Relaxed structures: InGaNAs

The outermost plane of As on both faces of a (11-20) film of InGaNAs was replaced by P or Sb. The film has 16 atoms in its cell. They relaxed, at the in-plane lattice that an earlier step gave it.

A (11-20) film of InGaNAs, about 7 Å thick (on the ordered crystal's own axes), relaxed in PBE:
16
Lattice="6.9515 0 0 -1.9834 6.118 0 0 0 18.5698" pbc="T T F"
As 1.367 5.912 5.806
In 4.001 2.245 6.574
N 5.826 3.279 7.071
Ga -0.774 5.189 7.117
In 2.842 5.52 8.055
N 0.002 0.113 8.33
Ga -0.157 2.28 8.418
As 2.298 2.993 8.398
N -0.99 3.172 10.24
Ga -1.148 5.339 10.152
As 1.307 6.052 10.172
In 3.834 2.461 10.515
N 6.818 0.22 11.499
Ga 0.218 2.13 11.452
In 3.009 5.304 11.996
As 2.359 2.853 12.764

A (11-20) film of InGaNAs, about 7 Å thick (on the ordered crystal's own axes), with P for the outermost As, relaxed in PBE:
16
Lattice="6.9515 0 0 -1.9834 6.118 0 0 0 19.9582" pbc="T T F"
P 1.358 5.94 6.638
In 3.985 2.225 7.29
N 5.821 3.279 7.763
Ga -0.737 5.191 7.82
In 2.845 5.513 8.745
N 0.003 0.11 9.012
Ga -0.159 2.274 9.105
As 2.29 2.998 9.096
N -0.989 3.169 10.946
Ga -1.151 5.333 10.853
As 1.299 6.057 10.862
In 3.836 2.454 11.214
Ga 0.254 2.132 12.138
N 6.812 0.22 12.195
In 2.994 5.284 12.669
P 2.35 2.881 13.32

A (11-20) film of InGaNAs, about 7 Å thick (on the ordered crystal's own axes), with Sb for the outermost As, relaxed in PBE:
16
Lattice="6.9515 0 0 -1.9834 6.118 0 0 0 19.9582" pbc="T T F"
Sb 1.368 5.879 6.242
In 4.018 2.293 7.247
N 5.843 3.277 7.769
Ga -0.827 5.184 7.792
In 2.844 5.522 8.734
N 0.001 0.11 9.036
Ga -0.154 2.283 9.127
As 2.311 2.984 9.108
Ga -1.146 5.342 10.831
N -0.991 3.169 10.923
As 1.32 6.043 10.85
In 3.835 2.463 11.224
N 6.835 0.218 12.189
Ga 0.165 2.125 12.166
In 3.026 5.352 12.711
Sb 2.36 2.82 13.716
